Computed properties of MnFe2Pd2Ni7 (Pmm2)

The starting structure is that of Ni3Fe (Pm-3m), with 2/9 of the Ni replaced by Pd and 1/3 of the Fe replaced by Mn in one ordered arrangement.

The geometry is from PBE (VASP, 500 eV cutoff) under symmetry constraints. Values from the machine-learned potential SevenNet-l3i5 follow a separate relaxation.

Computing times, on virtual CPUs of a shared server
Method | k-points | One run
PBE (VASP) | 8×8×3 | not given
TPSS (Quantum ESPRESSO) | 8×8×3 | 72 min on 16 CPUs
SevenNet-l3i5 | n/a | 1.1 s on 1 CPU
One run is the wall time to compute the 12-atom cell from scratch, at fixed geometry with those k-points, plus any analysis of its bands, orbitals and charges, which differs between methods.

The formation energy's elemental references include antiferromagnetic fcc Mn. The spins were started parallel, and another order may lie lower. The k-mesh alone can make changes of about 3% in the density of states, so its trend here is hardly resolved.

The crystal is orthorhombic (Pmm2). Its primitive cell in JSON:
{"lattice_angstrom": [[0.0, 0.0, 3.624], [3.6534, 0.0, 0.0], [0.0, 10.9307, 0.0]], "species": ["Mn", "Fe", "Fe", "Ni", "Ni", "Ni", "Ni", "Ni", "Ni", "Ni", "Pd", "Pd"], "fractional": [[0.0, 0.0, 0.3247], [0.0, 0.0, 0.009], [0.0, 0.0, 0.6669], [0.5, 0.0, 0.8375], [0.5, 0.5, 0.0065], [0.5, 0.0, 0.5006], [0.5, 0.5, 0.6682], [0.0, 0.5, 0.1628], [0.5, 0.0, 0.1628], [0.5, 0.5, 0.3252], [0.0, 0.5, 0.8375], [0.0, 0.5, 0.4983]]}

Formation energy (eV/atom): PBE gives −0.087, SevenNet-l3i5 gives −0.059
Spin moment per atom (μB): PBE gives 1.22
Volume per atom (Å³): PBE gives 12.06, SevenNet-l3i5 gives 11.99
Bulk modulus (GPa): SevenNet-l3i5 gives 168

It has no band gap in PBE, and the states at the Fermi level are mainly Ni d.

At 0 K, SevenNet-l3i5 finds it unstable, with imaginary vibration in a supercell of 48 atoms (down to 27i cm⁻¹).